Relaxed structures: Sn3Ge3N8

In Sn3Ge3N8, one N atom in 16 (next to 3 Ge) was replaced by C or O. All runs used one cell of 28 atoms, in which the atoms and the lattice relaxed.

C substituting for N (next to 3 Ge) in Sn3Ge3N8 (R3), 1 in 16, spin-polarized, relaxed in PBEsol (VASP):
{"group": "R3", "cell": {"a": 10.153, "c": 12.4}, "sites": [["C", "3a", 0, 0, 0.7757], ["Ge", "9b", 0.1614, 0.7074, 0.4597], ["Ge", "9b", 0.1681, 0.7077, 0.9599], ["N", "3a", 0, 0, 0.0048], ["N", "3a", 0, 0, 0.274], ["N", "3a", 0, 0, 0.5311], ["N", "9b", 0.14, 0.8035, 0.3355], ["N", "9b", 0.1433, 0.7961, 0.8343], ["N", "9b", 0.158, 0.347, 0.0667], ["N", "9b", 0.1588, 0.3418, 0.568], ["Sn", "9b", 0.17, 0.4499, 0.2085], ["Sn", "9b", 0.1701, 0.4528, 0.7055]]}

O substituting for N (next to 3 Ge) in Sn3Ge3N8 (R3), 1 in 16, relaxed in PBEsol (VASP):
{"group": "R3", "cell": {"a": 10.16, "c": 12.512}, "sites": [["Ge", "9b", 0.0415, 0.8242, 0.2064], ["Ge", "9b", 0.0418, 0.8355, 0.7062], ["N", "3a", 0, 0, 0.4777], ["N", "3a", 0, 0, 0.7271], ["N", "3a", 0, 0, 0.9893], ["N", "9b", 0.0063, 0.5328, 0.9987], ["N", "9b", 0.0115, 0.5354, 0.4983], ["N", "9b", 0.0124, 0.4907, 0.7657], ["N", "9b", 0.0139, 0.4912, 0.2662], ["O", "3a", 0, 0, 0.2262], ["Sn", "9b", 0.0508, 0.2134, 0.9596], ["Sn", "9b", 0.0528, 0.2155, 0.4588]]}
